Crystal record: In3Al4AsSb6 (R3m)

The starting structure is that of AlSb (F-43m), with 1/7 of the Sb replaced by As and 3/7 of the Al replaced by In in one ordered arrangement.

r2SCAN: meta-GGA DFT (VASP), gave the structure
HSE06: hybrid DFT (VASP), at the r2SCAN geometry
PBEsol: plane-wave DFT (VASP), relaxed for itself

Computing times, on virtual CPUs of a shared AMD EPYC server
Method | k-points | One run
r2SCAN (VASP) | 7×7×7 | 3.5 min on 8 CPUs
PBEsol (VASP) | 7×7×7 | 3.5 min on 4 CPUs
HSE06 (VASP) | 4×4×4 | 30 min on 16 CPUs
One run is the wall time to compute the 14-atom cell from scratch, at fixed geometry with those k-points, plus any analysis of its bands, orbitals and charges, which differs between methods.

Spin-orbit coupling is left out of the properties listed below, though the crystal holds Sb.

Method | Band gap (eV) | Formation energy (eV/atom) | Volume per atom (Å³)
r2SCAN | 0.13 | −0.256 | 30.96
HSE06 | 0.42 | n/a | n/a
PBEsol | 0.00 | −0.098 | 30.65

The r2SCAN gap is so narrow that the bands may be crossed or inverted.

At 0 K, the machine-learned potential PET-OMAD-S finds no imaginary vibration in a supercell of 56 atoms.

data_In3Al4AsSb6
_symmetry_space_group_name_H-M 'R3m'
_symmetry_Int_Tables_number 160
_cell_length_a 4.439
_cell_length_b 4.439
_cell_length_c 76.198
_cell_angle_alpha 90
_cell_angle_beta 90
_cell_angle_gamma 120
loop_
_atom_site_label
_atom_site_fract_x
_atom_site_fract_y
_atom_site_fract_z
Al1 0 0 0.9998
Al2 0 0 0.713
Al3 0 0 0.5736
Al4 0 0 0.2867
As1 0 0 0.1058
In1 0 0 0.4282
In2 0 0 0.1405
In3 0 0 0.858
Sb1 0 0 0.6778
Sb2 0 0 0.3909
Sb3 0 0 0.821
Sb4 0 0 0.5386
Sb5 0 0 0.2515
Sb6 0 0 0.9647

Al has 4 Sb at 2.67 to 2.70 Å.